Relaxed structures: MoTe2

In MoTe2, a fraction x of the Mo atoms was replaced by W. Every composition used one cell of 12 atoms with 4 of these sites, and the atoms and the lattice relaxed.

MoTe2 (P21/m), relaxed in r2SCAN+D3(BJ):
{"group": "P2_1/m", "cell": {"a": 6.327, "b": 3.498, "c": 13.951, "beta": 92.65}, "sites": [["Mo", "2e", 0.1792, 0.75, 0.4932], ["Mo", "2e", 0.3193, 0.25, 0.9926], ["Te", "2e", 0.0654, 0.25, 0.3531], ["Te", "2e", 0.0838, 0.75, 0.1028], ["Te", "2e", 0.4077, 0.75, 0.8529], ["Te", "2e", 0.4383, 0.25, 0.603]]}

MoTe2 (P21/m), relaxed in rVV10:
{"group": "P2_1/m", "cell": {"a": 6.428, "b": 3.563, "c": 14.01, "beta": 92.4}, "sites": [["Mo", "2e", 0.1783, 0.75, 0.4929], ["Mo", "2e", 0.3203, 0.25, 0.9924], ["Te", "2e", 0.0666, 0.25, 0.351], ["Te", "2e", 0.0834, 0.75, 0.1039], ["Te", "2e", 0.4092, 0.75, 0.8508], ["Te", "2e", 0.4366, 0.25, 0.6041]]}

MoTe2 (P21/m), relaxed in HSE06+D3(BJ):
{"group": "P2_1/m", "cell": {"a": 6.227, "b": 3.431, "c": 13.082, "beta": 94.56}, "sites": [["Mo", "2e", 0.1785, 0.75, 0.4938], ["Mo", "2e", 0.3187, 0.25, 0.9919], ["Te", "2e", 0.0571, 0.25, 0.3444], ["Te", "2e", 0.0908, 0.75, 0.1075], ["Te", "2e", 0.4001, 0.75, 0.8437], ["Te", "2e", 0.4487, 0.25, 0.608]]}

Mo3WTe8 (Pm), relaxed in r2SCAN+D3(BJ):
{"group": "Pm", "cell": {"a": 6.305, "b": 3.498, "c": 14.07, "beta": 90.02}, "sites": [["Mo", "1a", 0.6812, 0, 0.9931], ["Mo", "1b", 0.3215, 0.5, 0.0075], ["Mo", "1b", 0.8198, 0.5, 0.4922], ["Te", "1a", 0.0742, 0, 0.8977], ["Te", "1a", 0.4227, 0, 0.1461], ["Te", "1a", 0.5711, 0, 0.6024], ["Te", "1a", 0.9206, 0, 0.3531], ["Te", "1b", 0.0786, 0.5, 0.6464], ["Te", "1b", 0.4244, 0.5, 0.3974], ["Te", "1b", 0.58, 0.5, 0.8544], ["Te", "1b", 0.9285, 0.5, 0.1027], ["W", "1a", 0.1774, 0, 0.507]]}

Mo3WTe8 (Pm), relaxed in rVV10:
{"group": "Pm", "cell": {"a": 6.406, "b": 3.564, "c": 14.103, "beta": 90.03}, "sites": [["Mo", "1a", 0.3219, 0, 0.9923], ["Mo", "1a", 0.8214, 0, 0.508], ["Mo", "1b", 0.6797, 0.5, 0.0072], ["Te", "1a", 0.0788, 0, 0.3511], ["Te", "1a", 0.4247, 0, 0.6038], ["Te", "1a", 0.5795, 0, 0.148], ["Te", "1a", 0.927, 0, 0.8962], ["Te", "1b", 0.0746, 0.5, 0.1034], ["Te", "1b", 0.422, 0.5, 0.8515], ["Te", "1b", 0.5725, 0.5, 0.3964], ["Te", "1b", 0.9212, 0.5, 0.6493], ["W", "1b", 0.1767, 0.5, 0.4927]]}

Mo3WTe8 (Pm), relaxed in HSE06+D3(BJ):
{"group": "Pm", "cell": {"a": 6.219, "b": 3.435, "c": 13.144, "beta": 94.51}, "sites": [["Mo", "1a", 0.3176, 0, 0.9913], ["Mo", "1a", 0.8233, 0, 0.5073], ["Mo", "1b", 0.6799, 0.5, 0.0075], ["Te", "1a", 0.0583, 0, 0.3444], ["Te", "1a", 0.4493, 0, 0.6086], ["Te", "1a", 0.5984, 0, 0.155], ["Te", "1a", 0.9079, 0, 0.8924], ["Te", "1b", 0.0896, 0.5, 0.1066], ["Te", "1b", 0.3992, 0.5, 0.8439], ["Te", "1b", 0.5534, 0.5, 0.3924], ["Te", "1b", 0.9444, 0.5, 0.6564], ["W", "1b", 0.1788, 0.5, 0.4941]]}

MoWTe4 (Pmn21), relaxed in r2SCAN+D3(BJ):
{"group": "Pmn2_1", "cell": {"a": 3.497, "b": 6.29, "c": 14.159}, "sites": [["Mo", "2a", 0, 0.0765, 0.9924], ["Te", "2a", 0, 0.1723, 0.6024], ["Te", "2a", 0, 0.3348, 0.1459], ["Te", "2a", 0, 0.6812, 0.8978], ["Te", "2a", 0, 0.8229, 0.3542], ["W", "2a", 0, 0.5659, 0.5074]]}

MoWTe4 (Pmn21), relaxed in rVV10:
{"group": "Pmn2_1", "cell": {"a": 3.562, "b": 6.389, "c": 14.198}, "sites": [["Mo", "2a", 0, 0.0765, 0.9921], ["Te", "2a", 0, 0.1723, 0.6035], ["Te", "2a", 0, 0.3336, 0.1483], ["Te", "2a", 0, 0.6796, 0.8966], ["Te", "2a", 0, 0.8238, 0.3517], ["W", "2a", 0, 0.5681, 0.5077]]}

MoWTe4 (Pmn21), relaxed in HSE06+D3(BJ) (doubtful: the cell's symmetry or starting geometry may have kept it from a lower structure):
{"group": "Pmn2_1", "cell": {"a": 3.443, "b": 6.202, "c": 13.214}, "sites": [["Mo", "2a", 0, 0.0775, 0.9924], ["Te", "2a", 0, 0.1716, 0.6067], ["Te", "2a", 0, 0.3349, 0.1556], ["Te", "2a", 0, 0.6844, 0.8933], ["Te", "2a", 0, 0.8225, 0.3446], ["W", "2a", 0, 0.5656, 0.5074]]}

MoW3Te8 (Pm), relaxed in r2SCAN+D3(BJ):
{"group": "Pm", "cell": {"a": 6.28, "b": 3.499, "c": 14.21, "beta": 90.75}, "sites": [["Mo", "1b", 0.1737, 0.5, 0.4924], ["Te", "1a", 0.0694, 0, 0.3546], ["Te", "1a", 0.4257, 0, 0.6021], ["Te", "1a", 0.588, 0, 0.1463], ["Te", "1a", 0.9281, 0, 0.898], ["Te", "1b", 0.0818, 0.5, 0.1022], ["Te", "1b", 0.4214, 0.5, 0.8539], ["Te", "1b", 0.5662, 0.5, 0.3978], ["Te", "1b", 0.9194, 0.5, 0.6453], ["W", "1a", 0.327, 0, 0.9924], ["W", "1a", 0.8166, 0, 0.5073], ["W", "1b", 0.6828, 0.5, 0.0078]]}

MoW3Te8 (Pm), relaxed in rVV10:
{"group": "Pm", "cell": {"a": 6.377, "b": 3.562, "c": 14.258, "beta": 90.54}, "sites": [["Mo", "1b", 0.1734, 0.5, 0.492], ["Te", "1a", 0.0709, 0, 0.3522], ["Te", "1a", 0.4244, 0, 0.6033], ["Te", "1a", 0.5863, 0, 0.1488], ["Te", "1a", 0.9276, 0, 0.8968], ["Te", "1b", 0.0811, 0.5, 0.1034], ["Te", "1b", 0.422, 0.5, 0.8514], ["Te", "1b", 0.5682, 0.5, 0.3967], ["Te", "1b", 0.9192, 0.5, 0.6477], ["W", "1a", 0.3276, 0, 0.9921], ["W", "1a", 0.8183, 0, 0.5076], ["W", "1b", 0.681, 0.5, 0.0081]]}

MoW3Te8 (Pm), relaxed in HSE06+D3(BJ):
{"group": "Pm", "cell": {"a": 6.199, "b": 3.437, "c": 13.299, "beta": 94.33}, "sites": [["Mo", "1b", 0.1755, 0.5, 0.4926], ["Te", "1a", 0.055, 0, 0.3454], ["Te", "1a", 0.4444, 0, 0.607], ["Te", "1a", 0.6016, 0, 0.1563], ["Te", "1a", 0.9113, 0, 0.8929], ["Te", "1b", 0.0937, 0.5, 0.108], ["Te", "1b", 0.4029, 0.5, 0.8444], ["Te", "1b", 0.5505, 0.5, 0.3921], ["Te", "1b", 0.9402, 0.5, 0.6541], ["W", "1a", 0.3228, 0, 0.9918], ["W", "1a", 0.82, 0, 0.5063], ["W", "1b", 0.6821, 0.5, 0.0091]]}

WTe2 (Pnma), relaxed in r2SCAN+D3(BJ):
{"group": "Pnma", "cell": {"a": 6.27, "b": 3.501, "c": 14.256}, "sites": [["Te", "4c", 0.0738, 0.75, 0.1018], ["Te", "4c", 0.0795, 0.25, 0.3543], ["W", "4c", 0.1776, 0.75, 0.4923]]}

WTe2 (Pnma), relaxed in HSE06+D3(BJ) (doubtful: the cell's symmetry or starting geometry may have kept it from a lower structure):
{"group": "Pnma", "cell": {"a": 6.174, "b": 3.438, "c": 13.457}, "sites": [["Te", "4c", 0.0728, 0.75, 0.1066], ["Te", "4c", 0.0771, 0.25, 0.3459], ["W", "4c", 0.1779, 0.75, 0.4917]]}
